Relaxed structures: MgAu2F12

In MgAu2F12, every Au atom was replaced by Cu or Ag. Each began in the structure of MgAu2F12, and the atoms and the lattice relaxed within its symmetry.

MgCu2F12 (P-4m2), unstable to distortion according to a learned potential, relaxed in rev-vdW-DF2 (VASP):
{"group": "P-4m2", "cell": {"a": 5.636, "c": 6.215}, "sites": [["Cu", "2g", 0, 0.5, 0.2218], ["F", "2g", 0, 0.5, 0.5049], ["F", "2g", 0, 0.5, 0.9283], ["F", "8l", 0.2087, 0.2542, 0.2078], ["Mg", "1a", 0, 0, 0]]}

MgAg2F12 (P-4m2), unstable to distortion according to a learned potential, relaxed in rev-vdW-DF2 (VASP):
{"group": "P-4m2", "cell": {"a": 5.9, "c": 6.44}, "sites": [["Ag", "2g", 0, 0.5, 0.2171], ["F", "2g", 0, 0.5, 0.5108], ["F", "2g", 0, 0.5, 0.9183], ["F", "8l", 0.2048, 0.2431, 0.2023], ["Mg", "1a", 0, 0, 0]]}

MgCu2F12 (P-4m2), held on the lattice of MgAu2F12, relaxed in r2SCAN+D3(BJ) (VASP):
{"group": "P-4m2", "cell": {"a": 5.928, "c": 6.413}, "sites": [["Cu", "2g", 0, 0.5, 0.1982], ["F", "2g", 0, 0.5, 0.4707], ["F", "2g", 0, 0.5, 0.9182], ["F", "8l", 0.1955, 0.267, 0.1901], ["Mg", "1a", 0, 0, 0]]}

MgCu2F12 (P-4m2), held on the lattice of MgAu2F12, relaxed in rev-vdW-DF2 (VASP):
{"group": "P-4m2", "cell": {"a": 5.979, "c": 6.514}, "sites": [["Cu", "2g", 0, 0.5, 0.1977], ["F", "2g", 0, 0.5, 0.4689], ["F", "2g", 0, 0.5, 0.9174], ["F", "8l", 0.1958, 0.2641, 0.1886], ["Mg", "1a", 0, 0, 0]]}
